Tetragonal BaCaRh2Ge2 from first principles

The starting structure is a calculated one from the Open Quantum Materials Database.

r2SCAN: meta-GGA DFT (our DFT code), gave the structure
PBEsol: plane-wave DFT (our DFT code), relaxed for itself

Computing times, on virtual CPUs of a shared Intel Xeon server
Method | k-points | One run
r2SCAN (our DFT code) | 9×9×5 | 2.2 min on 1 CPU
PBEsol (our DFT code) | 9×9×5 | 78 s on 1 CPU
SCAN (GPAW) | 9×9×5 | not given
MS1 (VASP) | 9×9×5 | not given
HSE06 (our DFT code) | 7×7×4 | 1.8 min on 4 CPUs
PBEsol+DMFT (w2dynamics) | 8×8×4 | not given
One run is the wall time to compute the 6-atom cell from scratch, at fixed geometry with those k-points, plus any analysis of its bands, orbitals and charges, which differs between methods. DMFT's k-points and times are for primitive cells, which can have fewer atoms, and one run covers its bands and all the iterations of its loop.

The plasma energy is the unscreened one, from the bands' slopes on the Fermi surface, which was sampled on a fine grid of its own, and not on the k-mesh. It is not the plasmon's energy, which is shifted by transitions between bands. Among metals that have been measured, Drude fits to optical data mostly come within 10% of such values for simple and noble metals. They are up to about 40% lower for transition metals and their compounds, and lower still for strongly correlated ones. The mean over directions is a root mean square. The resistivity is only the part that phonons cause in a perfect, ordered crystal, by the Boltzmann equation with harmonic phonons and no thermal expansion. In tests, half of 74 compounds measured 1.1 to 2 times r2SCAN's value, or 1.2 to 2.1 times PBEsol's, in part from their defects. A quarter measured more, carbides often several times as much, and a few about a third less than was computed. The mean over directions is the inverse of the mean conductivity, and is near a polycrystal's value.

The crystal is tetragonal, P4mm (No. 99), with a = 4.163 Å, c = 8.516 Å. Its sites are Ca 1b (1/2, 1/2, 0.385); Ge 1a (0, 0, 0.495), 1b (1/2, 1/2, 0.807); Rh 2c (0, 1/2, 0.653); Ba 1a (0, 0, 0.997).

Formation energy (eV/atom): r2SCAN gives −0.774, PBEsol gives −0.734
Volume per atom (Å³): r2SCAN gives 24.60, PBEsol gives 23.14
Resistivity from phonons at 300 K (mean over directions), in μΩ cm: r2SCAN gives 43.8, PBEsol gives 57.5
Drude plasma energy (mean over directions), in eV: r2SCAN gives 2.89, PBEsol gives 3.02

It has no band gap in r2SCAN. It has none in HSE06 either. Dynamical mean-field theory (PBEsol+DMFT in w2dynamics; U = 4.5 eV and J = 0.67 eV on Rh d) describes the paramagnet at 600 K. Such results depend on U and J. The paramagnet is a Fermi liquid. It has a mass enhancement of 1.0 and no large unscreened d moment.

At 0 K, r2SCAN finds no imaginary vibration in a supercell of 108 atoms.